Relaxed structures: NbCoGe

In NbCoGe, one Nb atom in 8 was replaced by Zr or W. All runs used one cell of 24 atoms, in which the atoms and the lattice relaxed.

Zr substituting for Nb in NbCoGe (F-43m), 1 in 8, relaxed in r2SCAN:
{"group": "F-43m", "cell": {"a": 11.384}, "sites": [["Co", "16e", 0.125, 0.125, 0.375], ["Co", "16e", 0.128, 0.128, 0.872], ["Ge", "4c", 0.25, 0.25, 0.25], ["Ge", "4d", 0.25, 0.25, 0.75], ["Ge", "24f", 0, 0, 0.2516], ["Nb", "4b", 0, 0, 0.5], ["Nb", "24g", 0.0004, 0.25, 0.75], ["Zr", "4a", 0, 0, 0]]}

Zr substituting for Nb in NbCoGe (F-43m), 1 in 8, relaxed in PBEsol:
{"group": "F-43m", "cell": {"a": 11.327}, "sites": [["Co", "16e", 0.125, 0.125, 0.375], ["Co", "16e", 0.1278, 0.1278, 0.8722], ["Ge", "4c", 0.25, 0.25, 0.25], ["Ge", "4d", 0.25, 0.25, 0.75], ["Ge", "24f", 0, 0, 0.2516], ["Nb", "4b", 0, 0, 0.5], ["Nb", "24g", 0.0002, 0.25, 0.75], ["Zr", "4a", 0, 0, 0]]}

Zr substituting for Nb in NbCoGe (F-43m), 1 in 8, relaxed in r2SCAN+rVV10:
{"group": "F-43m", "cell": {"a": 11.355}, "sites": [["Co", "16e", 0.125, 0.125, 0.375], ["Co", "16e", 0.1279, 0.1279, 0.8721], ["Ge", "4c", 0.25, 0.25, 0.25], ["Ge", "4d", 0.25, 0.25, 0.75], ["Ge", "24f", 0, 0, 0.2516], ["Nb", "4b", 0, 0, 0.5], ["Nb", "24g", 0.0003, 0.25, 0.75], ["Zr", "4a", 0, 0, 0]]}

W substituting for Nb in NbCoGe (F-43m), 1 in 8, spin-polarized, relaxed in r2SCAN:
{"group": "F-43m", "cell": {"a": 11.321}, "sites": [["Co", "16e", 0.1227, 0.1227, 0.8773], ["Co", "16e", 0.1251, 0.1251, 0.3749], ["Ge", "4c", 0.25, 0.25, 0.25], ["Ge", "4d", 0.25, 0.25, 0.75], ["Ge", "24f", 0, 0, 0.2494], ["Nb", "4b", 0, 0, 0.5], ["Nb", "24g", 0.0004, 0.25, 0.25], ["W", "4a", 0, 0, 0]]}

W substituting for Nb in NbCoGe (F-43m), 1 in 8, spin-polarized, relaxed in PBEsol:
{"group": "F-43m", "cell": {"a": 11.269}, "sites": [["Co", "16e", 0.1229, 0.1229, 0.8771], ["Co", "16e", 0.1251, 0.1251, 0.3749], ["Ge", "4c", 0.25, 0.25, 0.25], ["Ge", "4d", 0.25, 0.25, 0.75], ["Ge", "24f", 0, 0, 0.2496], ["Nb", "4b", 0, 0, 0.5], ["Nb", "24g", 0.0003, 0.25, 0.25], ["W", "4a", 0, 0, 0]]}

W substituting for Nb in NbCoGe (F-43m), 1 in 8, spin-polarized, relaxed in r2SCAN+rVV10:
{"group": "F-43m", "cell": {"a": 11.293}, "sites": [["Co", "16e", 0.1228, 0.1228, 0.8772], ["Co", "16e", 0.1251, 0.1251, 0.3749], ["Ge", "4c", 0.25, 0.25, 0.25], ["Ge", "4d", 0.25, 0.25, 0.75], ["Ge", "24f", 0, 0, 0.2494], ["Nb", "4b", 0, 0, 0.5], ["Nb", "24g", 0.0004, 0.25, 0.25], ["W", "4a", 0, 0, 0]]}
